Relaxed structures: Ti3CN2

One point defect at a time was put into Ti3CN2: N vacancy; C-on-N antisite; Ti vacancy (next to 3 C and 3 N). The perfect cell has 24 atoms. Its lattice was held, and the atoms relaxed.

A neutral C-on-N antisite in Ti3CN2 (P-3m1), 24-atom cell, relaxed in PBE (VASP):
{"group": "P3m1", "cell": {"a": 6.05, "c": 7.412}, "sites": [["C", "1a", 0, 0, 0.8363], ["C", "1b", "1/3", "2/3", 0.4986], ["C", "3d", 0.334, 0.167, 0.4994], ["N", "1c", "2/3", "1/3", 0.1645], ["N", "3d", 0.167, 0.334, 0.1634], ["N", "3d", 0.5, 0, 0.8374], ["Ti", "1a", 0, 0, 0.335], ["Ti", "1b", "1/3", "2/3", 0.0008], ["Ti", "1c", "2/3", "1/3", 0.6642], ["Ti", "3d", 0.1666, 0.3332, 0.6662], ["Ti", "3d", 0.3313, 0.1657, 0.9983], ["Ti", "3d", 0.5001, 0.0001, 0.3355]]}
